Relaxed structures: ZrMoN2

In ZrMoN2, one Zr atom in 9 was replaced by Ti, Hf or Pb. All runs used one cell of 36 atoms, in which the atoms and the lattice relaxed.

ZrMoN2 (P3m1), relaxed in PBEsol (VASP):
{"group": "P3m1", "cell": {"a": 2.978, "c": 5.579}, "sites": [["Mo", "1b", "1/3", "2/3", 0.5001], ["N", "1a", 0, 0, 0.2713], ["N", "1a", 0, 0, 0.7286], ["Zr", "1c", "2/3", "1/3", 0.0001]]}

Ti substituting for Zr in ZrMoN2 (P3m1), 1 in 9, relaxed in PBEsol (VASP):
{"group": "R3m", "cell": {"a": 8.903, "c": 16.663}, "sites": [["Mo", "9b", 0.2216, 0.1108, 0.7229], ["Mo", "9b", 0.2218, 0.4436, 0.0545], ["Mo", "9b", 0.222, 0.4441, 0.7224], ["N", "9b", 0.108, 0.216, 0.9777], ["N", "9b", 0.1084, 0.2167, 0.8004], ["N", "9b", 0.1099, 0.555, 0.7985], ["N", "9b", 0.1099, 0.555, 0.9787], ["N", "9b", 0.1109, 0.5555, 0.3128], ["N", "9b", 0.1109, 0.2219, 0.4652], ["Ti", "3a", 0, 0, 0.8893], ["Zr", "3a", 0, 0, 0.2218], ["Zr", "3a", 0, 0, 0.5555], ["Zr", "18c", 0.0005, 0.3304, 0.8889]]}

Hf substituting for Zr in ZrMoN2 (P3m1), 1 in 9, relaxed in PBEsol (VASP):
{"group": "R3m", "cell": {"a": 8.936, "c": 16.705}, "sites": [["Hf", "3a", 0, 0, 0.8892], ["Mo", "9b", 0.2219, 0.4439, 0.7227], ["Mo", "9b", 0.222, 0.4441, 0.055], ["Mo", "9b", 0.2222, 0.4444, 0.3888], ["N", "9b", 0.1096, 0.2191, 0.7995], ["N", "9b", 0.1096, 0.2193, 0.9785], ["N", "9b", 0.1107, 0.5553, 0.7985], ["N", "9b", 0.1108, 0.5554, 0.3128], ["N", "9b", 0.1111, 0.2222, 0.3124], ["N", "9b", 0.1111, 0.5555, 0.1317], ["Zr", "3a", 0, 0, 0.222], ["Zr", "3a", 0, 0, 0.5555], ["Zr", "18c", 0, 0.3334, 0.2222]]}

Pb substituting for Zr in ZrMoN2 (P3m1), 1 in 9, relaxed in PBEsol (VASP):
{"group": "R3m", "cell": {"a": 8.902, "c": 17.175}, "sites": [["Mo", "9b", 0.218, 0.109, 0.3931], ["Mo", "9b", 0.2207, 0.1103, 0.0533], ["Mo", "9b", 0.2218, 0.4435, 0.3867], ["N", "9b", 0.0919, 0.5459, 0.6533], ["N", "9b", 0.0973, 0.5487, 0.4567], ["N", "9b", 0.1066, 0.5533, 0.1322], ["N", "9b", 0.1101, 0.5551, 0.3117], ["N", "9b", 0.1109, 0.2218, 0.1322], ["N", "9b", 0.111, 0.2219, 0.3142], ["Pb", "3a", 0, 0, 0.8885], ["Zr", "3a", 0, 0, 0.2232], ["Zr", "3a", 0, 0, 0.5551], ["Zr", "18c", 0.0018, 0.3374, 0.5555]]}
